Relaxed structures: Sr2Lu2Cu2Se3S3

A uniaxial stress strained Sr2Lu2Cu2Se3S3 along [010]. Positive strain is tensile. Indices refer to the conventional cell of the ordered crystal (Cm). The atoms and the rest of the lattice relaxed, so that the only stress is the imposed one.

Sr2Lu2Cu2Se3S3 (Cm), relaxed in r2SCAN:
{"group": "Cm", "cell": {"a": 13.27, "b": 3.961, "c": 10.242, "beta": 91.06}, "sites": [["Cu", "2a", 0.0238, 0.5, 0.2509], ["Cu", "2a", 0.4686, 0, 0.7489], ["Lu", "2a", 0.0007, 0, 0.0085], ["Lu", "2a", 0.4981, 0.5, 0.4986], ["S", "2a", 0.1282, 0.5, 0.0742], ["S", "2a", 0.3705, 0, 0.5609], ["S", "2a", 0.4251, 0.5, 0.2522], ["Se", "2a", 0.0779, 0, 0.7554], ["Se", "2a", 0.141, 0.5, 0.4382], ["Se", "2a", 0.3581, 0, 0.9374], ["Sr", "2a", 0.2536, 0, 0.2428], ["Sr", "2a", 0.2546, 0.5, 0.7318]]}

Sr2Lu2Cu2Se3S3 (Cm), -1.5% uniaxial strain along [010], relaxed in r2SCAN:
{"group": "Cm", "cell": {"a": 13.345, "b": 3.902, "c": 10.258, "beta": 91.12}, "sites": [["Cu", "2a", 0.0245, 0.5, 0.2512], ["Cu", "2a", 0.4675, 0, 0.7491], ["Lu", "2a", 0.0005, 0, 0.0085], ["Lu", "2a", 0.4984, 0.5, 0.4988], ["S", "2a", 0.1284, 0.5, 0.0748], ["S", "2a", 0.3703, 0, 0.561], ["S", "2a", 0.4252, 0.5, 0.2523], ["Se", "2a", 0.0779, 0, 0.7559], ["Se", "2a", 0.1414, 0.5, 0.4381], ["Se", "2a", 0.3577, 0, 0.9369], ["Sr", "2a", 0.2537, 0, 0.2426], ["Sr", "2a", 0.2545, 0.5, 0.7309]]}

Sr2Lu2Cu2Se3S3 (Cm), -1.5% uniaxial strain along [010], relaxed in PBEsol:
{"group": "Cm", "cell": {"a": 13.164, "b": 3.854, "c": 10.129, "beta": 91.24}, "sites": [["Cu", "2a", 0.0245, 0.5, 0.2511], ["Cu", "2a", 0.4672, 0, 0.7488], ["Lu", "2a", 0.0003, 0, 0.0087], ["Lu", "2a", 0.4984, 0.5, 0.499], ["S", "2a", 0.1301, 0.5, 0.0745], ["S", "2a", 0.3685, 0, 0.5598], ["S", "2a", 0.4247, 0.5, 0.2521], ["Se", "2a", 0.0786, 0, 0.7563], ["Se", "2a", 0.1433, 0.5, 0.4387], ["Se", "2a", 0.3556, 0, 0.9372], ["Sr", "2a", 0.2537, 0, 0.2434], ["Sr", "2a", 0.2551, 0.5, 0.7306]]}

Sr2Lu2Cu2Se3S3 (Cm), +1.5% uniaxial strain along [010], relaxed in r2SCAN:
{"group": "Cm", "cell": {"a": 13.196, "b": 4.021, "c": 10.226, "beta": 90.94}, "sites": [["Cu", "2a", 0.0233, 0.5, 0.2507], ["Cu", "2a", 0.4694, 0, 0.7488], ["Lu", "2a", 0.0009, 0, 0.0086], ["Lu", "2a", 0.4978, 0.5, 0.4984], ["S", "2a", 0.1281, 0.5, 0.0734], ["S", "2a", 0.3705, 0, 0.561], ["S", "2a", 0.4251, 0.5, 0.2521], ["Se", "2a", 0.0778, 0, 0.7549], ["Se", "2a", 0.1407, 0.5, 0.4382], ["Se", "2a", 0.3585, 0, 0.938], ["Sr", "2a", 0.2535, 0, 0.2429], ["Sr", "2a", 0.2545, 0.5, 0.733]]}

Sr2Lu2Cu2Se3S3 (Cm), +1.5% uniaxial strain along [010], relaxed in PBEsol:
{"group": "Cm", "cell": {"a": 13.006, "b": 3.971, "c": 10.1, "beta": 91.09}, "sites": [["Cu", "2a", 0.0228, 0.5, 0.2506], ["Cu", "2a", 0.4694, 0, 0.7486], ["Lu", "2a", 0.0008, 0, 0.0087], ["Lu", "2a", 0.4978, 0.5, 0.4985], ["S", "2a", 0.1298, 0.5, 0.0734], ["S", "2a", 0.3687, 0, 0.5599], ["S", "2a", 0.4244, 0.5, 0.2517], ["Se", "2a", 0.0788, 0, 0.7553], ["Se", "2a", 0.1423, 0.5, 0.4389], ["Se", "2a", 0.3566, 0, 0.938], ["Sr", "2a", 0.2534, 0, 0.2439], ["Sr", "2a", 0.2552, 0.5, 0.7325]]}

Sr2Lu2Cu2Se3S3 (Cm), +3% uniaxial strain along [010], relaxed in r2SCAN:
{"group": "Cm", "cell": {"a": 13.127, "b": 4.08, "c": 10.208, "beta": 90.9}, "sites": [["Cu", "2a", 0.0231, 0.5, 0.2504], ["Cu", "2a", 0.4699, 0, 0.7486], ["Lu", "2a", 0.0011, 0, 0.0086], ["Lu", "2a", 0.4975, 0.5, 0.4982], ["S", "2a", 0.1281, 0.5, 0.0727], ["S", "2a", 0.3705, 0, 0.5607], ["S", "2a", 0.4251, 0.5, 0.2519], ["Se", "2a", 0.0776, 0, 0.7545], ["Se", "2a", 0.1403, 0.5, 0.4386], ["Se", "2a", 0.3588, 0, 0.9385], ["Sr", "2a", 0.2536, 0, 0.2435], ["Sr", "2a", 0.2543, 0.5, 0.734]]}

Sr2Lu2Cu2Se3S3 (Cm), +3% uniaxial strain along [010], relaxed in PBEsol:
{"group": "Cm", "cell": {"a": 12.929, "b": 4.03, "c": 10.085, "beta": 91.0}, "sites": [["Cu", "2a", 0.0224, 0.5, 0.2503], ["Cu", "2a", 0.4702, 0, 0.7484], ["Lu", "2a", 0.001, 0, 0.0087], ["Lu", "2a", 0.4974, 0.5, 0.4982], ["S", "2a", 0.1297, 0.5, 0.0727], ["S", "2a", 0.3688, 0, 0.5599], ["S", "2a", 0.4243, 0.5, 0.2516], ["Se", "2a", 0.0787, 0, 0.7548], ["Se", "2a", 0.142, 0.5, 0.439], ["Se", "2a", 0.357, 0, 0.9385], ["Sr", "2a", 0.2533, 0, 0.2442], ["Sr", "2a", 0.2552, 0.5, 0.7337]]}

Sr2Lu2Cu2Se3S3 (Cm), +3% uniaxial strain along [010], other dimensions held, relaxed in r2SCAN:
{"group": "Cm", "cell": {"a": 13.27, "b": 4.08, "c": 10.242, "beta": 91.04}, "sites": [["Cu", "2a", 0.0224, 0.5, 0.2506], ["Cu", "2a", 0.4705, 0, 0.7486], ["Lu", "2a", 0.0009, 0, 0.0088], ["Lu", "2a", 0.4977, 0.5, 0.4984], ["S", "2a", 0.1267, 0.5, 0.074], ["S", "2a", 0.3718, 0, 0.5609], ["S", "2a", 0.425, 0.5, 0.252], ["Se", "2a", 0.0778, 0, 0.755], ["Se", "2a", 0.1394, 0.5, 0.4383], ["Se", "2a", 0.3598, 0, 0.9374], ["Sr", "2a", 0.2536, 0, 0.2434], ["Sr", "2a", 0.2544, 0.5, 0.7325]]}

Sr2Lu2Cu2Se3S3 (Cm), +3% uniaxial strain along [010], other dimensions held, relaxed in PBEsol:
{"group": "Cm", "cell": {"a": 13.084, "b": 4.03, "c": 10.116, "beta": 91.16}, "sites": [["Cu", "2a", 0.0216, 0.5, 0.2506], ["Cu", "2a", 0.4708, 0, 0.7484], ["Lu", "2a", 0.0008, 0, 0.0089], ["Lu", "2a", 0.4977, 0.5, 0.4985], ["S", "2a", 0.1282, 0.5, 0.0741], ["S", "2a", 0.3701, 0, 0.5601], ["S", "2a", 0.4242, 0.5, 0.2517], ["Se", "2a", 0.0789, 0, 0.7554], ["Se", "2a", 0.1409, 0.5, 0.4387], ["Se", "2a", 0.3581, 0, 0.9373], ["Sr", "2a", 0.2532, 0, 0.2442], ["Sr", "2a", 0.2554, 0.5, 0.7321]]}
